Relaxed structures: YNbO4

A uniaxial stress strained YNbO4 along [110]. Positive strain is tensile. Indices refer to the conventional cell of the ordered crystal (I-4m2). The atoms and the rest of the lattice relaxed, so that the only stress is the imposed one.

YNbO4 (I-4m2), -1% uniaxial strain along [110], relaxed in PBEsol (VASP):
{"group": "F222", "cell": {"a": 5.589, "b": 5.679, "c": 10.969}, "sites": [["Nb", "4c", 0.25, 0.25, 0.25], ["O", "8g", 0, 0, 0.2243], ["O", "8h", 0.25, 0.25, 0.0715], ["Y", "4a", 0, 0, 0]]}

YNbO4 (I-4m2), +1% uniaxial strain along [110], relaxed in PBEsol (VASP):
{"group": "F222", "cell": {"a": 5.612, "b": 5.702, "c": 10.913}, "sites": [["Nb", "4d", 0.25, 0.25, 0.75], ["O", "8g", 0, 0, 0.2247], ["O", "8h", 0.25, 0.25, 0.5708], ["Y", "4a", 0, 0, 0]]}

YNbO4 (I-4m2), +2% uniaxial strain along [110], relaxed in PBEsol (VASP):
{"group": "F222", "cell": {"a": 5.579, "b": 5.758, "c": 10.885}, "sites": [["Nb", "4d", 0.25, 0.25, 0.75], ["O", "8g", 0, 0, 0.2248], ["O", "8h", 0.25, 0.25, 0.5705], ["Y", "4a", 0, 0, 0]]}

YNbO4 (I-4m2), +2% uniaxial strain along [110], other dimensions held, relaxed in PBEsol (VASP):
{"group": "F222", "cell": {"a": 5.645, "b": 5.758, "c": 10.941}, "sites": [["Nb", "4d", 0.25, 0.25, 0.75], ["O", "8g", 0, 0, 0.2247], ["O", "8h", 0.25, 0.25, 0.571], ["Y", "4a", 0, 0, 0]]}
